Relaxed structures: ZrSe2

In ZrSe2, every Se atom was replaced by S or Te. Each began in the structure of ZrSe2, and the atoms and the lattice relaxed within its symmetry.

ZrSe2 (R-3m), relaxed in optB86b-vdW (VASP):
{"group": "R-3m", "cell": {"a": 3.767, "c": 19.027}, "sites": [["Se", "6c", 0, 0, 0.2496], ["Zr", "3a", 0, 0, 0]]}

ZrSe2 (R-3m), relaxed in vdW-DF3-opt1 (Quantum ESPRESSO):
{"group": "R-3m", "cell": {"a": 3.754, "c": 18.879}, "sites": [["Se", "6c", 0, 0, 0.2499], ["Zr", "3a", 0, 0, 0]]}

ZrSe2 (R-3m), relaxed in optB88-vdW (CP2K):
{"group": "R-3m", "cell": {"a": 3.807, "c": 19.212}, "sites": [["Se", "6c", 0, 0, 0.2505], ["Zr", "3a", 0, 0, 0]]}

ZrS2 (R-3m), relaxed in r2SCAN+rVV10 (our DFT code):
{"group": "R-3m", "cell": {"a": 3.679, "c": 17.972}, "sites": [["S", "6c", 0, 0, 0.2532], ["Zr", "3a", 0, 0, 0]]}

ZrS2 (R-3m), relaxed in optB88-vdW (CP2K):
{"group": "R-3m", "cell": {"a": 3.686, "c": 17.895}, "sites": [["S", "6c", 0, 0, 0.252], ["Zr", "3a", 0, 0, 0]]}

ZrTe2 (R-3m), relaxed in r2SCAN+rVV10 (our DFT code):
{"group": "R-3m", "cell": {"a": 3.989, "c": 20.952}, "sites": [["Te", "6c", 0, 0, 0.2487], ["Zr", "3a", 0, 0, 0]]}

ZrTe2 (R-3m), relaxed in optB86b-vdW (VASP):
{"group": "R-3m", "cell": {"a": 3.922, "c": 20.954}, "sites": [["Te", "6c", 0, 0, 0.2465], ["Zr", "3a", 0, 0, 0]]}

ZrTe2 (R-3m), relaxed in vdW-DF3-opt1 (Quantum ESPRESSO):
{"group": "R-3m", "cell": {"a": 3.916, "c": 20.789}, "sites": [["Te", "6c", 0, 0, 0.2467], ["Zr", "3a", 0, 0, 0]]}

ZrTe2 (R-3m), relaxed in optB88-vdW (CP2K):
{"group": "R-3m", "cell": {"a": 4.001, "c": 21.206}, "sites": [["Te", "6c", 0, 0, 0.2484], ["Zr", "3a", 0, 0, 0]]}

ZrS2 (R-3m), held on the lattice of ZrSe2, relaxed in r2SCAN+rVV10 (our DFT code):
{"group": "R-3m", "cell": {"a": 3.793, "c": 19.036}, "sites": [["S", "6c", 0, 0, 0.2602], ["Zr", "3a", 0, 0, 0]]}

ZrS2 (R-3m), held on the lattice of ZrSe2, relaxed in rVV10 (our DFT code):
{"group": "R-3m", "cell": {"a": 3.826, "c": 18.996}, "sites": [["S", "6c", 0, 0, 0.2592], ["Zr", "3a", 0, 0, 0]]}

ZrS2 (R-3m), held on the lattice of ZrSe2, relaxed in optB88-vdW (CP2K):
{"group": "R-3m", "cell": {"a": 3.808, "c": 19.201}, "sites": [["S", "6c", 0, 0, 0.2601], ["Zr", "3a", 0, 0, 0]]}
